Relaxed structures: U2SbAsSe2

Films of U2SbAsSe2 with (010) faces were cut to different thicknesses. Each has the bulk's composition, and bare surfaces. Indices refer to the conventional cell of the ordered crystal (P21/m). On the tetragonal axes of the simpler crystal in which As and Sb aren't told apart, (010) is of the type {100}. The in-plane lattice was held at the bulk's, and all atoms relaxed.

U2SbAsSe2 (P21/m), spin-polarized, relaxed in PBEsol:
{"group": "P2_1/m", "cell": {"a": 8.02, "b": 3.991, "c": 8.321, "beta": 90.43}, "sites": [["As", "2e", 0.3842, 0.25, 0.0009], ["Sb", "2e", 0.1345, 0.75, 0.0023], ["Se", "2e", 0.1273, 0.25, 0.6416], ["Se", "2e", 0.3755, 0.75, 0.3654], ["U", "2e", 0.1268, 0.25, 0.2951], ["U", "2e", 0.3808, 0.75, 0.7176]]}

U2SbAsSe2 (P21/m), spin-polarized, relaxed in r2SCAN:
{"group": "P2_1/m", "cell": {"a": 8.207, "b": 4.103, "c": 8.813, "beta": 90.38}, "sites": [["As", "2e", 0.383, 0.25, 0.0009], ["Sb", "2e", 0.1347, 0.75, 0.0026], ["Se", "2e", 0.1276, 0.25, 0.6312], ["Se", "2e", 0.3758, 0.75, 0.3738], ["U", "2e", 0.1264, 0.25, 0.2868], ["U", "2e", 0.3809, 0.75, 0.7247]]}

The (010) surface of U2SbAsSe2 (P21/m), 4.0 Å film, spin-polarized, relaxed in PBEsol:
12
Lattice="8.3209 0 0 -0.0601 8.0197 0 0 0 14.996" pbc="T T F"
Se 3.128 3.852 5.621
Se 3.979 7.665 6.243
As 7.526 2.397 6.432
Sb 8.177 6.119 6.575
U 2.118 1.693 7.056
U 5.436 4.374 7.18
U 2.81 5.65 7.816
U 6.187 0.312 7.94
Sb 0.069 3.906 8.421
As 0.72 7.628 8.564
Se 4.267 2.36 8.753
Se 5.117 6.172 9.375

The (010) surface of U2SbAsSe2 (P21/m), 6.0 Å film, spin-polarized, relaxed in PBEsol:
18
Lattice="8.3209 0 0 -0.0601 8.0197 0 0 0 16.992" pbc="T T F"
Sb 8.23 6.083 6.345
Se 3.134 0.006 6.533
As 8.059 1.976 6.495
Se 3.072 3.989 6.548
U 5.947 0.048 6.745
U 5.867 3.96 6.654
As 0.005 0.039 8.496
U 2.396 1.955 8.496
Se 5.24 2.034 8.496
Sb 0.01 3.98 8.496
U 2.454 6.037 8.496
Se 5.325 5.979 8.496
U 5.947 0.048 10.247
U 5.867 3.96 10.338
Se 3.072 3.989 10.444
Se 3.134 0.006 10.459
As 8.059 1.976 10.497
Sb 8.23 6.083 10.647

The (010) surface of U2SbAsSe2 (P21/m), 6.0 Å film, spin-polarized, relaxed in r2SCAN:
18
Lattice="8.8123 0.0042 0 -0.0597 8.2071 0 0 0 16.992" pbc="T T F"
As 8.164 2.218 6.052
Sb -0.044 6.165 6.428
Se 3.39 8.207 6.539
U 6.403 0.09 6.64
Se 3.303 4.063 6.554
U 6.197 4.1 6.587
U 2.668 1.979 8.496
Se 5.576 2.083 8.496
Sb 8.756 3.96 8.496
U 2.656 6.149 8.496
Se 5.599 6.178 8.496
As -0.036 7.989 8.496
U 6.403 0.09 10.352
Se 3.303 4.063 10.438
U 6.197 4.1 10.405
Se 3.39 8.207 10.453
Sb -0.044 6.165 10.564
As 8.164 2.218 10.94

The (010) surface of U2SbAsSe2 (P21/m), 8.0 Å film, spin-polarized, relaxed in PBEsol:
24
Lattice="8.3209 0 0 -0.0601 8.0197 0 0 0 18.988" pbc="T T F"
Sb 8.08 6.024 6.264
Se 3.17 0.023 6.413
As 7.94 2.074 6.42
Se 3.007 3.973 6.421
U 5.76 3.963 6.784
U 5.935 0.068 6.92
U 2.33 6.039 8.245
U 2.293 1.951 8.299
As 8.307 0.055 8.529
Sb 8.258 3.947 8.469
Se 5.223 2.045 8.734
Se 5.273 5.989 8.688
Se 2.973 4.036 10.3
Se 3.022 7.98 10.254
As -0.001 1.95 10.459
Sb -0.012 6.078 10.519
U 6.012 0.054 10.689
U 5.916 3.986 10.743
U 2.371 1.937 12.068
U 2.486 6.061 12.204
Se 5.136 1.982 12.575
Se 5.239 6.051 12.567
As 0.306 7.95 12.568
Sb 0.165 4.001 12.724
